Relaxed structures: TiRu2RhAl2

In TiRu2RhAl2, a fraction x of the Ti atoms was replaced by Nb. Every composition used one cell of 12 atoms with 2 of these sites, and the atoms and the lattice relaxed.

TiRu2RhAl2 (P2/m), relaxed in r2SCAN (our DFT code):
{"group": "P2/m", "cell": {"a": 4.272, "b": 3.039, "c": 6.656, "beta": 108.69}, "sites": [["Al", "2m", 0.3319, 0, 0.664], ["Rh", "1e", 0.5, 0.5, 0], ["Ru", "2n", 0.166, 0.5, 0.3317], ["Ti", "1a", 0, 0, 0]]}

TiRu2RhAl2 (P2/m), relaxed in PBEsol (our DFT code):
{"group": "P2/m", "cell": {"a": 4.258, "b": 3.03, "c": 6.626, "beta": 108.71}, "sites": [["Al", "2m", 0.3323, 0, 0.6649], ["Rh", "1e", 0.5, 0.5, 0], ["Ru", "2n", 0.1661, 0.5, 0.3318], ["Ti", "1a", 0, 0, 0]]}

TiRu2RhAl2 (P2/m), relaxed in MS-PBEl (VASP):
{"group": "P2/m", "cell": {"a": 4.28, "b": 3.042, "c": 6.671, "beta": 108.69}, "sites": [["Al", "2m", 0.3322, 0, 0.6644], ["Rh", "1e", 0.5, 0.5, 0], ["Ru", "2n", 0.1661, 0.5, 0.3323], ["Ti", "1a", 0, 0, 0]]}

TiRu2RhAl2 (P2/m), relaxed in r2SCAN+D3(BJ)-ATM (our DFT code):
{"group": "P2/m", "cell": {"a": 4.262, "b": 3.031, "c": 6.64, "beta": 108.7}, "sites": [["Al", "2m", 0.3319, 0, 0.664], ["Rh", "1e", 0.5, 0.5, 0], ["Ru", "2n", 0.166, 0.5, 0.3317], ["Ti", "1a", 0, 0, 0]]}

TiRu2RhAl2 (P2/m), relaxed in HISS (our DFT code):
{"group": "P2/m", "cell": {"a": 4.246, "b": 3.009, "c": 6.618, "beta": 108.68}, "sites": [["Al", "2m", 0.3312, 0, 0.6627], ["Rh", "1e", 0.5, 0.5, 0], ["Ru", "2n", 0.1651, 0.5, 0.3299], ["Ti", "1a", 0, 0, 0]]}

TiRu2RhAl2 (P2/m), relaxed in HSE06 (our DFT code):
{"group": "P2/m", "cell": {"a": 4.259, "b": 3.023, "c": 6.634, "beta": 108.7}, "sites": [["Al", "2m", 0.3316, 0, 0.6635], ["Rh", "1e", 0.5, 0.5, 0], ["Ru", "2n", 0.1655, 0.5, 0.3306], ["Ti", "1a", 0, 0, 0]]}

TiRu2RhAl2 (P2/m), relaxed in rev-vdW-DF2 (CP2K):
{"group": "P2/m", "cell": {"a": 4.289, "b": 3.054, "c": 6.671, "beta": 108.74}, "sites": [["Al", "2m", 0.3323, 0, 0.6648], ["Rh", "1e", 0.5, 0.5, 0], ["Ru", "2n", 0.166, 0.5, 0.3319], ["Ti", "1a", 0, 0, 0]]}

TiNbRu4Rh2Al4 (C2/m), relaxed in PBEsol (our DFT code):
{"group": "C2/m", "cell": {"a": 8.586, "b": 6.131, "c": 6.633, "beta": 108.87}, "sites": [["Al", "4i", 0.1653, 0.5, 0.6648], ["Al", "4i", 0.1667, 0, 0.6632], ["Nb", "2a", 0, 0, 0], ["Rh", "4e", 0.25, 0.25, 0], ["Ru", "8j", 0.083, 0.251, 0.3319], ["Ti", "2b", 0, 0.5, 0]]}

TiNbRu4Rh2Al4 (C2/m), relaxed in MS-PBEl (VASP):
{"group": "C2/m", "cell": {"a": 8.624, "b": 6.149, "c": 6.677, "beta": 108.83}, "sites": [["Al", "4i", 0.1651, 0.5, 0.6641], ["Al", "4i", 0.1664, 0, 0.6627], ["Nb", "2a", 0, 0, 0], ["Rh", "4e", 0.25, 0.25, 0], ["Ru", "8j", 0.0832, 0.2507, 0.3322], ["Ti", "2b", 0, 0.5, 0]]}

TiNbRu4Rh2Al4 (C2/m), relaxed in r2SCAN+D3(BJ)-ATM (our DFT code):
{"group": "C2/m", "cell": {"a": 8.593, "b": 6.132, "c": 6.65, "beta": 108.84}, "sites": [["Al", "4i", 0.1649, 0.5, 0.6637], ["Al", "4i", 0.1665, 0, 0.6621], ["Nb", "2a", 0, 0, 0], ["Rh", "4e", 0.25, 0.25, 0], ["Ru", "8j", 0.083, 0.2509, 0.3319], ["Ti", "2b", 0, 0.5, 0]]}

TiNbRu4Rh2Al4 (C2/m), relaxed in HISS (our DFT code):
{"group": "C2/m", "cell": {"a": 8.561, "b": 6.077, "c": 6.635, "beta": 108.81}, "sites": [["Al", "4i", 0.1644, 0.5, 0.6617], ["Al", "4i", 0.166, 0, 0.6602], ["Nb", "2a", 0, 0, 0], ["Rh", "4e", 0.25, 0.25, 0], ["Ru", "8j", 0.0826, 0.2508, 0.3301], ["Ti", "2b", 0, 0.5, 0]]}

TiNbRu4Rh2Al4 (C2/m), relaxed in HSE06 (our DFT code):
{"group": "C2/m", "cell": {"a": 8.589, "b": 6.111, "c": 6.644, "beta": 108.85}, "sites": [["Al", "4i", 0.1647, 0.5, 0.663], ["Al", "4i", 0.1664, 0, 0.6615], ["Nb", "2a", 0, 0, 0], ["Rh", "4e", 0.25, 0.25, 0], ["Ru", "8j", 0.0827, 0.2508, 0.3308], ["Ti", "2b", 0, 0.5, 0]]}

TiNbRu4Rh2Al4 (C2/m), relaxed in rev-vdW-DF2 (CP2K):
{"group": "C2/m", "cell": {"a": 8.646, "b": 6.18, "c": 6.679, "beta": 108.88}, "sites": [["Al", "4i", 0.1651, 0.5, 0.6647], ["Al", "4i", 0.1667, 0, 0.663], ["Nb", "2a", 0, 0, 0], ["Rh", "4e", 0.25, 0.25, 0], ["Ru", "8j", 0.0831, 0.2511, 0.3322], ["Ti", "2b", 0, 0.5, 0]]}

NbRu2RhAl2 (P2/m), relaxed in r2SCAN (our DFT code):
{"group": "P2/m", "cell": {"a": 4.316, "b": 3.129, "c": 6.67, "beta": 108.87}, "sites": [["Al", "2m", 0.3306, 0, 0.6611], ["Nb", "1a", 0, 0, 0], ["Rh", "1e", 0.5, 0.5, 0], ["Ru", "2n", 0.1652, 0.5, 0.3304]]}

NbRu2RhAl2 (P2/m), relaxed in PBEsol (our DFT code):
{"group": "P2/m", "cell": {"a": 4.306, "b": 3.118, "c": 6.636, "beta": 108.93}, "sites": [["Al", "2m", 0.3313, 0, 0.6627], ["Nb", "1a", 0, 0, 0], ["Rh", "1e", 0.5, 0.5, 0], ["Ru", "2n", 0.1655, 0.5, 0.331]]}

NbRu2RhAl2 (P2/m), relaxed in MS-PBEl (VASP):
{"group": "P2/m", "cell": {"a": 4.318, "b": 3.127, "c": 6.678, "beta": 108.86}, "sites": [["Al", "2m", 0.3309, 0, 0.6617], ["Nb", "1a", 0, 0, 0], ["Rh", "1e", 0.5, 0.5, 0], ["Ru", "2n", 0.1654, 0.5, 0.3307]]}

NbRu2RhAl2 (started in P2/m), relaxed in HISS (our DFT code):
{"group": "Cmmm", "cell": {"a": 4.272, "b": 12.6, "c": 3.098}, "sites": [["Al", "4i", 0, 0.3291, 0], ["Nb", "2a", 0, 0, 0], ["Rh", "2c", 0, 0.5, 0.5], ["Ru", "4j", 0, 0.1642, 0.5]]}

NbRu2RhAl2 (started in P2/m), relaxed in rev-vdW-DF2 (CP2K):
{"group": "Cmmm", "cell": {"a": 4.338, "b": 12.636, "c": 3.142}, "sites": [["Al", "4i", 0, 0.3313, 0], ["Nb", "2a", 0, 0, 0], ["Rh", "2c", 0, 0.5, 0.5], ["Ru", "4j", 0, 0.1657, 0.5]]}
